Relaxed structures: In5GaAs3PSb2

Biaxial strain was applied to In5GaAs3PSb2 in the (010) plane. Positive strain is tensile. Indices refer to the conventional cell of the ordered crystal (P1). The atoms and the rest of the lattice relaxed, so that the only stress is the imposed one.

In5GaAs3PSb2 (P1), relaxed in r2SCAN+D3(BJ)-ATM:
12
Lattice="3.0737 9.1731 -0.0015 3.0526 -9.1729 -0.0006 -0.0093 0.0058 -6.1272" pbc="T T T"
In 3.032 -0.02 -6.097
In 3.084 6.364 -6.086
Sb 4.578 -4.578 -4.63
P 1.456 -1.365 -4.518
As 4.66 1.372 -4.518
In 3.02 -2.86 -3.097
Ga 0.025 -0.035 -3.098
In 3.063 2.903 -3.047
As 4.658 -1.378 -1.614
As 1.469 1.347 -1.617
Sb 1.523 -4.558 -1.494
In 3.057 -6.327 -0.022

In5GaAs3PSb2 (P1), -2.4% biaxial strain in the (010) plane, relaxed in r2SCAN:
12
Lattice="3.0119 8.9922 -0.0019 2.9909 -8.992 -0.0002 -0.0092 0.006 -6.3009" pbc="T T T"
In 2.972 -0.02 -6.27
In 3.022 6.248 -6.259
Sb 4.485 -4.489 -4.763
P 1.427 -1.333 -4.645
As 4.566 1.345 -4.645
In 2.958 -2.803 -3.185
Ga 0.024 -0.035 -3.186
In 3 2.847 -3.132
As 4.564 -1.348 -1.66
As 1.44 1.314 -1.663
Sb 1.492 -4.466 -1.535
In 2.995 -6.212 -0.023

In5GaAs3PSb2 (P1), -2.4% biaxial strain in the (010) plane, relaxed in PBEsol:
12
Lattice="2.9979 8.959 -0.0014 2.9777 -8.959 -0.0004 -0.0094 0.0057 -6.2847" pbc="T T T"
In 2.957 -0.022 -6.25
In 3.006 6.229 -6.239
Sb 4.462 -4.476 -4.753
P 1.423 -1.331 -4.635
As 4.543 1.341 -4.632
In 2.945 -2.793 -3.179
Ga 0.026 -0.036 -3.181
In 2.987 2.841 -3.122
As 4.542 -1.343 -1.655
As 1.437 1.307 -1.659
Sb 1.486 -4.445 -1.527
In 2.981 -6.195 -0.027

In5GaAs3PSb2 (P1), -2.4% biaxial strain in the (010) plane, relaxed in r2SCAN+D3(BJ)-ATM:
12
Lattice="3.0001 8.9517 -0.0016 2.9796 -8.9516 -0.0003 -0.0093 0.0058 -6.2794" pbc="T T T"
In 2.96 -0.02 -6.248
In 3.008 6.222 -6.236
Sb 4.467 -4.47 -4.747
P 1.421 -1.327 -4.629
As 4.548 1.337 -4.629
In 2.948 -2.79 -3.175
Ga 0.024 -0.035 -3.176
In 2.99 2.834 -3.121
As 4.547 -1.34 -1.655
As 1.435 1.307 -1.658
Sb 1.487 -4.444 -1.528
In 2.983 -6.187 -0.024

In5GaAs3PSb2 (P1), -1.2% biaxial strain in the (010) plane, relaxed in r2SCAN:
12
Lattice="3.0489 9.1027 -0.0018 3.0277 -9.1025 -0.0004 -0.0092 0.006 -6.226" pbc="T T T"
In 3.007 -0.02 -6.195
In 3.058 6.318 -6.184
Sb 4.54 -4.544 -4.705
P 1.444 -1.353 -4.591
As 4.622 1.361 -4.591
In 2.996 -2.837 -3.147
Ga 0.025 -0.035 -3.148
In 3.038 2.882 -3.096
As 4.62 -1.366 -1.64
As 1.458 1.335 -1.643
Sb 1.511 -4.521 -1.518
In 3.031 -6.282 -0.023

In5GaAs3PSb2 (P1), -1.2% biaxial strain in the (010) plane, relaxed in PBEsol:
12
Lattice="3.0348 9.0691 -0.001 3.0143 -9.0691 -0.0006 -0.0097 0.0056 -6.2075" pbc="T T T"
In 2.993 -0.021 -6.174
In 3.043 6.299 -6.162
Sb 4.518 -4.529 -4.693
P 1.44 -1.35 -4.579
As 4.599 1.359 -4.577
In 2.981 -2.828 -3.139
Ga 0.026 -0.037 -3.141
In 3.024 2.874 -3.085
As 4.597 -1.363 -1.634
As 1.454 1.328 -1.638
Sb 1.503 -4.502 -1.51
In 3.018 -6.262 -0.026

In5GaAs3PSb2 (P1), -1.2% biaxial strain in the (010) plane, relaxed in r2SCAN+D3(BJ)-ATM:
12
Lattice="3.037 9.0618 -0.0016 3.0162 -9.0617 -0.0004 -0.0093 0.0058 -6.2041" pbc="T T T"
In 2.996 -0.02 -6.173
In 3.046 6.292 -6.162
Sb 4.523 -4.524 -4.689
P 1.439 -1.346 -4.574
As 4.604 1.354 -4.574
In 2.984 -2.824 -3.136
Ga 0.025 -0.035 -3.137
In 3.026 2.869 -3.084
As 4.603 -1.359 -1.635
As 1.452 1.327 -1.638
Sb 1.505 -4.501 -1.511
In 3.02 -6.256 -0.023

In5GaAs3PSb2 (P1), +1.2% biaxial strain in the (010) plane, relaxed in r2SCAN:
12
Lattice="3.123 9.3239 -0.0008 3.1012 -9.3236 -0.0008 -0.0101 0.0056 -6.077" pbc="T T T"
In 3.079 -0.02 -6.047
In 3.133 6.462 -6.036
Sb 4.651 -4.652 -4.591
P 1.479 -1.391 -4.482
As 4.734 1.396 -4.482
In 3.068 -2.906 -3.071
Ga 0.026 -0.035 -3.073
In 3.111 2.949 -3.023
As 4.732 -1.404 -1.599
As 1.492 1.375 -1.602
Sb 1.546 -4.635 -1.483
In 3.105 -6.424 -0.021

In5GaAs3PSb2 (P1), +1.2% biaxial strain in the (010) plane, relaxed in PBEsol:
12
Lattice="3.1085 9.2894 -0.0005 3.0875 -9.2894 -0.0011 -0.0101 0.0054 -6.0456" pbc="T T T"
In 3.064 -0.021 -6.014
In 3.119 6.44 -6.002
Sb 4.629 -4.636 -4.569
P 1.475 -1.389 -4.46
As 4.711 1.393 -4.459
In 3.053 -2.898 -3.057
Ga 0.027 -0.037 -3.059
In 3.098 2.942 -3.006
As 4.708 -1.401 -1.59
As 1.488 1.369 -1.594
Sb 1.539 -4.616 -1.473
In 3.092 -6.401 -0.023

In5GaAs3PSb2 (P1), +1.2% biaxial strain in the (010) plane, relaxed in r2SCAN+D3(BJ)-ATM:
12
Lattice="3.1108 9.2819 -0.001 3.0895 -9.2818 -0.0008 -0.0099 0.0056 -6.0509" pbc="T T T"
In 3.067 -0.02 -6.021
In 3.121 6.435 -6.01
Sb 4.633 -4.631 -4.572
P 1.473 -1.384 -4.462
As 4.716 1.389 -4.462
In 3.057 -2.893 -3.058
Ga 0.026 -0.035 -3.059
In 3.099 2.936 -3.01
As 4.714 -1.397 -1.593
As 1.486 1.367 -1.596
Sb 1.54 -4.614 -1.476
In 3.094 -6.397 -0.021

In5GaAs3PSb2 (P1), +2.4% biaxial strain in the (010) plane, relaxed in r2SCAN:
12
Lattice="3.16 9.4344 -0.0011 3.138 -9.4342 -0.0012 -0.0096 0.0057 -5.9989" pbc="T T T"
In 3.116 -0.02 -5.97
In 3.171 6.534 -5.959
Sb 4.707 -4.706 -4.531
P 1.497 -1.41 -4.425
As 4.791 1.414 -4.426
In 3.105 -2.942 -3.032
Ga 0.027 -0.036 -3.033
In 3.149 2.984 -2.985
As 4.788 -1.423 -1.578
As 1.51 1.395 -1.581
Sb 1.565 -4.691 -1.465
In 3.143 -6.495 -0.02

In5GaAs3PSb2 (P1), +2.4% biaxial strain in the (010) plane, relaxed in PBEsol:
12
Lattice="3.1453 9.3996 -0.0009 3.1242 -9.3996 -0.0015 -0.0094 0.0054 -5.9648" pbc="T T T"
In 3.101 -0.021 -5.934
In 3.156 6.511 -5.922
Sb 4.685 -4.689 -4.507
P 1.493 -1.407 -4.402
As 4.768 1.411 -4.4
In 3.089 -2.933 -3.017
Ga 0.028 -0.038 -3.018
In 3.135 2.977 -2.967
As 4.764 -1.42 -1.57
As 1.505 1.39 -1.573
Sb 1.557 -4.672 -1.453
In 3.129 -6.472 -0.022

In5GaAs3PSb2 (P1), +2.4% biaxial strain in the (010) plane, relaxed in r2SCAN+D3(BJ)-ATM:
12
Lattice="3.1477 9.392 -0.001 3.1261 -9.3918 -0.0012 -0.0097 0.0056 -5.9718" pbc="T T T"
In 3.104 -0.02 -5.943
In 3.158 6.506 -5.931
Sb 4.688 -4.685 -4.511
P 1.491 -1.403 -4.405
As 4.772 1.407 -4.405
In 3.093 -2.928 -3.018
Ga 0.027 -0.035 -3.02
In 3.136 2.97 -2.972
As 4.769 -1.415 -1.572
As 1.504 1.387 -1.575
Sb 1.559 -4.67 -1.457
In 3.131 -6.468 -0.02

In5GaAs3PSb2 (P1), +2.4% biaxial strain in the (010) plane, other dimensions held, relaxed in r2SCAN:
12
Lattice="3.16 9.4344 -0.0019 3.138 -9.4342 -0.0003 -0.0097 0.0062 -6.1513" pbc="T T T"
In 3.115 -0.019 -6.122
In 3.171 6.533 -6.112
Sb 4.707 -4.706 -4.643
P 1.497 -1.411 -4.539
As 4.79 1.415 -4.541
In 3.105 -2.941 -3.107
Ga 0.027 -0.035 -3.11
In 3.148 2.984 -3.062
As 4.788 -1.423 -1.616
As 1.509 1.395 -1.619
Sb 1.565 -4.691 -1.504
In 3.142 -6.494 -0.019

In5GaAs3PSb2 (P1), +2.4% biaxial strain in the (010) plane, other dimensions held, relaxed in PBEsol:
12
Lattice="3.1453 9.3996 0 3.1242 -9.3996 0 -0.0118 0.0057 -6.1284" pbc="T T T"
In 3.098 -0.021 -6.096
In 3.155 6.51 -6.085
Sb 4.684 -4.69 -4.626
P 1.491 -1.409 -4.523
As 4.765 1.411 -4.522
In 3.088 -2.931 -3.097
Ga 0.027 -0.037 -3.1
In 3.133 2.976 -3.048
As 4.764 -1.42 -1.607
As 1.504 1.39 -1.612
Sb 1.557 -4.672 -1.497
In 3.128 -6.47 -0.021

In5GaAs3PSb2 (P1), +2.4% biaxial strain in the (010) plane, other dimensions held, relaxed in r2SCAN+D3(BJ)-ATM:
12
Lattice="3.1477 9.392 -0.0015 3.1261 -9.3918 -0.0007 -0.0096 0.0059 -6.1276" pbc="T T T"
In 3.103 -0.02 -6.098
In 3.159 6.505 -6.087
Sb 4.689 -4.685 -4.626
P 1.491 -1.403 -4.521
As 4.772 1.407 -4.523
In 3.093 -2.927 -3.096
Ga 0.027 -0.035 -3.098
In 3.136 2.97 -3.049
As 4.77 -1.415 -1.61
As 1.504 1.387 -1.613
Sb 1.559 -4.67 -1.498
In 3.13 -6.467 -0.02
